Trigonal AlIn3SbN3 from first principles

This crystal was derived from InAs (F-43m) by replacing 25% of the In by Al in an ordered pattern, then replacing 25% of the As by Sb in an ordered pattern, then replacing As by N.

The geometry is from PBEsol (VASP, 520 eV cutoff) under symmetry constraints. Values from the machine-learned potential MACE-MPA-0 follow a separate relaxation.

Computing times, on virtual CPUs of a shared server
Method | k-points | One run
PBEsol (VASP) | 6×6×6 | 2.5 min on 1 CPU
MACE-MPA-0 | n/a | under 1 s on 1 CPU
One run is the wall time to compute the 8-atom cell from scratch, at fixed geometry with those k-points, plus any analysis of its bands, orbitals and charges, which differs between methods.

The density of states is a broadened average over interpolated bands, and can be 20% or more from the value at the Fermi level itself.

Property | PBEsol | MACE-MPA-0
Formation energy (eV/atom) | 0.051 | 0.018
Volume per atom (Å³) | 17.87 | 18.13
Bulk modulus (GPa) | n/a | 102
Density of states at E_F (states/eV per atom) | 0.31 | n/a

It has no band gap in PBEsol, and the states at the Fermi level are mainly N p and Sb p.

At 0 K, MACE-MPA-0 finds no imaginary vibration in a supercell of 64 atoms. In PBEsol it is unstable against its elements.

Trigonal, R3m (No. 160, hexagonal axes), with a = 7.242 Å, c = 9.443 Å
Sb 3a (0, 0, 0.974)
N 9b (0.5152, 0.0305, 0.003)
Al 3a (0, 0, 0.707)
In 9b (0.1845, 0.3691, 0.103)